Relaxed structures: Fe4Co2PtNi

In Fe4Co2PtNi, one Pt atom in 4 was replaced by Al, Ga or Pd. All runs used one cell of 32 atoms, in which the atoms and the lattice relaxed.

Al substituting for Pt in Fe4Co2PtNi (P4/mmm), 1 in 4, spin-polarized, relaxed in PBEsol:
{"group": "I4/mmm", "cell": {"a": 7.21, "c": 14.02}, "sites": [["Al", "2b", 0, 0, 0.5], ["Co", "8f", 0.25, 0.25, 0.25], ["Co", "8h", 0.2467, 0.2467, 0.5], ["Fe", "16n", 0, 0.2563, 0.376], ["Fe", "16n", 0, 0.2584, 0.125], ["Ni", "4c", 0, 0.5, 0], ["Ni", "4d", 0, 0.5, 0.25], ["Pt", "2a", 0, 0, 0], ["Pt", "4e", 0, 0, 0.2507]]}

Ga substituting for Pt in Fe4Co2PtNi (P4/mmm), 1 in 4, spin-polarized, relaxed in PBEsol:
{"group": "I4/mmm", "cell": {"a": 7.208, "c": 14.03}, "sites": [["Co", "8f", 0.25, 0.25, 0.25], ["Co", "8h", 0.2467, 0.2467, 0.5], ["Fe", "16n", 0, 0.2556, 0.3759], ["Fe", "16n", 0, 0.2591, 0.1248], ["Ga", "2b", 0, 0, 0.5], ["Ni", "4c", 0, 0.5, 0], ["Ni", "4d", 0, 0.5, 0.25], ["Pt", "2a", 0, 0, 0], ["Pt", "4e", 0, 0, 0.2498]]}

Pd substituting for Pt in Fe4Co2PtNi (P4/mmm), 1 in 4, spin-polarized, relaxed in PBEsol:
{"group": "I4/mmm", "cell": {"a": 7.272, "c": 13.92}, "sites": [["Co", "8f", 0.25, 0.25, 0.25], ["Co", "8h", 0.2498, 0.2498, 0.5], ["Fe", "16n", 0, 0.2575, 0.1253], ["Fe", "16n", 0, 0.2588, 0.3755], ["Ni", "4c", 0, 0.5, 0], ["Ni", "4d", 0, 0.5, 0.25], ["Pd", "2b", 0, 0, 0.5], ["Pt", "2a", 0, 0, 0], ["Pt", "4e", 0, 0, 0.2514]]}
